Relaxed structures: Cs2FeNiC6N6

One point defect at a time was put into Cs2FeNiC6N6: N-on-C antisite; N vacancy; Cs vacancy. The perfect cell has 32 atoms. Its lattice was held, and the atoms relaxed.

Cs2FeNiC6N6 (Fm-3m), spin-polarized, relaxed in r2SCAN:
{"group": "Fm-3m", "cell": {"a": 10.213}, "sites": [["C", "24e", 0, 0, 0.3157], ["Cs", "8c", 0.25, 0.25, 0.25], ["Fe", "4b", 0, 0, 0.5], ["N", "24e", 0, 0, 0.2013], ["Ni", "4a", 0, 0, 0]]}

Cs2FeNiC6N6 (Fm-3m), spin-polarized, relaxed in PBEsol:
{"group": "Fm-3m", "cell": {"a": 10.108}, "sites": [["C", "24e", 0, 0, 0.316], ["Cs", "8c", 0.25, 0.25, 0.25], ["Fe", "4b", 0, 0, 0.5], ["N", "24e", 0, 0, 0.1997], ["Ni", "4a", 0, 0, 0]]}

Cs2FeNiC6N6 (Fm-3m), spin-polarized, relaxed in r2SCAN+rVV10:
{"group": "Fm-3m", "cell": {"a": 10.168}, "sites": [["C", "24e", 0, 0, 0.3156], ["Cs", "8c", 0.25, 0.25, 0.25], ["Fe", "4b", 0, 0, 0.5], ["N", "24e", 0, 0, 0.2008], ["Ni", "4a", 0, 0, 0]]}

A neutral N-on-C antisite in Cs2FeNiC6N6 (Fm-3m), 32-atom cell, spin-polarized, relaxed in r2SCAN:
32
Lattice="5.1065 0 5.1065 5.1065 0 -5.1065 0 10.2129 0" pbc="T T T"
C 4.999 5.106 -3.223
N 5.151 0 -3.05
Cs 2.583 2.547 -2.431
Cs 2.583 7.666 -2.431
N 4.955 5.106 -2.057
C 5.151 0 -1.882
Ni 0.035 0 0
N 2.1 0 0
C 3.269 0 0
Fe 5.149 0 0
C 7.033 0 0
N 8.2 0 0
C 5.172 1.891 0
N 0.022 2.055 0
N 5.195 3.06 0
C 10.162 3.218 0
C 1.724 5.106 0
N 2.889 5.106 0
Ni 5.326 5.106 0
N 7.15 5.106 0
N 8.275 5.106 0
Fe 10.099 5.106 0
C 10.162 6.995 0
N 5.195 7.153 0
N 0.022 8.158 0
C 5.172 8.322 0
C 5.151 0 1.882
N 4.955 5.106 2.057
Cs 2.583 2.547 2.431
Cs 2.583 7.666 2.431
N 5.151 0 3.05
C 4.999 5.106 3.223

A neutral N-on-C antisite in Cs2FeNiC6N6 (Fm-3m), 32-atom cell, spin-polarized, relaxed in PBEsol:
32
Lattice="5.0542 0 5.0542 5.0542 0 -5.0542 0 10.1084 0" pbc="T T T"
C 4.963 5.054 -3.183
N 5.12 0 -3.031
Cs 2.568 2.432 -2.395
Cs 2.568 7.676 -2.395
N 4.996 5.054 -2.009
C 5.119 0 -1.855
Ni 0.054 0 0
N 2.085 0 0
C 3.263 0 0
Fe 5.112 0 0
C 6.97 0 0
N 8.145 0 0
C 5.095 1.861 0
N 0.042 2.023 0
N 5.047 3.037 0
C 10.052 3.192 0
C 1.683 5.054 0
N 2.855 5.054 0
Ni 5.144 5.054 0
N 7.044 5.054 0
N 8.172 5.054 0
Fe 9.962 5.054 0
C 10.052 6.917 0
N 5.047 7.071 0
N 0.042 8.086 0
C 5.095 8.247 0
C 5.119 0 1.855
N 4.996 5.054 2.009
Cs 2.568 2.432 2.395
Cs 2.568 7.676 2.395
N 5.12 0 3.031
C 4.963 5.054 3.183

A neutral N-on-C antisite in Cs2FeNiC6N6 (Fm-3m), 32-atom cell, spin-polarized, relaxed in r2SCAN+rVV10:
32
Lattice="5.0838 0 5.0838 5.0838 0 -5.0838 0 10.1677 0" pbc="T T T"
C 4.978 5.084 -3.206
N 5.128 0 -3.043
Cs 2.567 2.536 -2.428
Cs 2.567 7.632 -2.428
N 4.924 5.084 -2.041
C 5.127 0 -1.875
Ni 0.036 0 0
N 2.085 0 0
C 3.253 0 0
Fe 5.126 0 0
C 7.002 0 0
N 8.169 0 0
C 5.147 1.885 0
N 0.025 2.039 0
N 5.17 3.053 0
C 10.122 3.203 0
C 1.727 5.084 0
N 2.891 5.084 0
Ni 5.299 5.084 0
N 7.116 5.084 0
N 8.241 5.084 0
Fe 10.06 5.084 0
C 10.122 6.965 0
N 5.17 7.114 0
N 0.025 8.128 0
C 5.147 8.283 0
C 5.127 0 1.875
N 4.924 5.084 2.041
Cs 2.567 2.536 2.428
Cs 2.567 7.632 2.428
N 5.128 0 3.043
C 4.978 5.084 3.206

A neutral N vacancy in Cs2FeNiC6N6 (Fm-3m), 32-atom cell, spin-polarized, relaxed in r2SCAN:
31
Lattice="5.1065 0 5.1065 5.1065 0 -5.1065 0 10.2129 0" pbc="T T T"
C 5.038 5.106 -3.204
N 5.124 0 -3.05
Cs 7.656 2.554 -2.543
Cs 7.656 7.659 -2.543
N 5.199 5.106 -2.048
C 5.124 0 -1.882
Ni 0.017 0 0
N 2.076 0 0
C 3.244 0 0
Fe 5.129 0 0
C 7.009 0 0
N 8.176 0 0
C 5.166 1.9 0
N 10.198 2.052 0
N 5.235 3.068 0
C 10.092 3.212 0
C 1.874 5.106 0
N 3.039 5.106 0
Ni 5.092 5.106 0
C 8.299 5.106 0
Fe 9.968 5.106 0
C 10.092 7.001 0
N 5.235 7.145 0
N 10.198 8.161 0
C 5.166 8.313 0
C 5.124 0 1.882
N 5.199 5.106 2.048
Cs 7.656 2.554 2.543
Cs 7.656 7.659 2.543
N 5.124 0 3.05
C 5.038 5.106 3.204

A neutral N vacancy in Cs2FeNiC6N6 (Fm-3m), 32-atom cell, spin-polarized, relaxed in PBEsol:
31
Lattice="5.0542 0 5.0542 5.0542 0 -5.0542 0 10.1084 0" pbc="T T T"
C 4.939 5.054 -3.161
N 5.111 0 -3.034
Cs 2.506 2.489 -2.477
Cs 2.506 7.62 -2.477
N 5.114 5.054 -1.998
C 5.111 0 -1.858
Ni 0.055 0 0
N 2.082 0 0
C 3.259 0 0
Fe 5.117 0 0
C 6.976 0 0
N 8.152 0 0
C 5.147 1.883 0
N 0.026 2.031 0
N 5.193 3.063 0
C 9.97 3.19 0
C 1.795 5.054 0
N 2.968 5.054 0
Ni 4.963 5.054 0
C 8.173 5.054 0
Fe 9.768 5.054 0
C 9.97 6.918 0
N 5.193 7.046 0
N 0.026 8.077 0
C 5.147 8.225 0
C 5.111 0 1.858
N 5.114 5.054 1.998
Cs 2.506 2.489 2.477
Cs 2.506 7.62 2.477
N 5.111 0 3.034
C 4.939 5.054 3.161

A neutral N vacancy in Cs2FeNiC6N6 (Fm-3m), 32-atom cell, spin-polarized, relaxed in r2SCAN+rVV10:
31
Lattice="5.0838 0 5.0838 5.0838 0 -5.0838 0 10.1677 0" pbc="T T T"
C 5.021 5.084 -3.191
N 5.096 0 -3.043
Cs 7.628 2.542 -2.519
Cs 7.628 7.625 -2.519
N 5.184 5.084 -2.034
C 5.096 0 -1.875
Ni 0.013 0 0
N 2.055 0 0
C 3.222 0 0
Fe 5.101 0 0
C 6.974 0 0
N 8.141 0 0
C 5.138 1.891 0
N 10.15 2.036 0
N 5.21 3.059 0
C 10.046 3.197 0
C 1.868 5.084 0
N 3.035 5.084 0
Ni 5.096 5.084 0
C 8.23 5.084 0
Fe 9.941 5.084 0
C 10.046 6.971 0
N 5.21 7.109 0
N 10.15 8.132 0
C 5.138 8.277 0
C 5.096 0 1.875
N 5.184 5.084 2.034
Cs 7.628 2.542 2.519
Cs 7.628 7.625 2.519
N 5.096 0 3.043
C 5.021 5.084 3.191

A neutral Cs vacancy in Cs2FeNiC6N6 (Fm-3m), 32-atom cell, spin-polarized, relaxed in r2SCAN:
{"group": "P-4m2", "cell": {"a": 7.222, "c": 10.213}, "sites": [["C", "2g", 0, 0.5, 0.5682], ["C", "2g", 0, 0.5, 0.9393], ["C", "8l", 0.1863, 0.3155, 0.7512], ["Cs", "1b", 0.5, 0.5, 0], ["Cs", "1c", 0.5, 0.5, 0.5], ["Cs", "1d", 0, 0, 0.5], ["Fe", "2g", 0, 0.5, 0.7533], ["N", "2g", 0, 0.5, 0.0531], ["N", "2g", 0, 0.5, 0.454], ["N", "8l", 0.2027, 0.3011, 0.2544], ["Ni", "2g", 0, 0.5, 0.2517]]}

A neutral Cs vacancy in Cs2FeNiC6N6 (Fm-3m), 32-atom cell, spin-polarized, relaxed in PBEsol:
{"group": "P-4m2", "cell": {"a": 7.148, "c": 10.108}, "sites": [["C", "2g", 0, 0.5, 0.5685], ["C", "2g", 0, 0.5, 0.9384], ["C", "8l", 0.185, 0.3151, 0.7512], ["Cs", "1b", 0.5, 0.5, 0], ["Cs", "1c", 0.5, 0.5, 0.5], ["Cs", "1d", 0, 0, 0.5], ["Fe", "2g", 0, 0.5, 0.7528], ["N", "2g", 0, 0.5, 0.0543], ["N", "2g", 0, 0.5, 0.4522], ["N", "8l", 0.2006, 0.3024, 0.2539], ["Ni", "2g", 0, 0.5, 0.2515]]}

A neutral Cs vacancy in Cs2FeNiC6N6 (Fm-3m), 32-atom cell, spin-polarized, relaxed in r2SCAN+rVV10:
{"group": "P-4m2", "cell": {"a": 7.19, "c": 10.168}, "sites": [["C", "2g", 0, 0.5, 0.5686], ["C", "2g", 0, 0.5, 0.9399], ["C", "8l", 0.1864, 0.3154, 0.7513], ["Cs", "1b", 0.5, 0.5, 0], ["Cs", "1c", 0.5, 0.5, 0.5], ["Cs", "1d", 0, 0, 0.5], ["Fe", "2g", 0, 0.5, 0.7538], ["N", "2g", 0, 0.5, 0.0542], ["N", "2g", 0, 0.5, 0.454], ["N", "8l", 0.2021, 0.3017, 0.255], ["Ni", "2g", 0, 0.5, 0.2525]]}
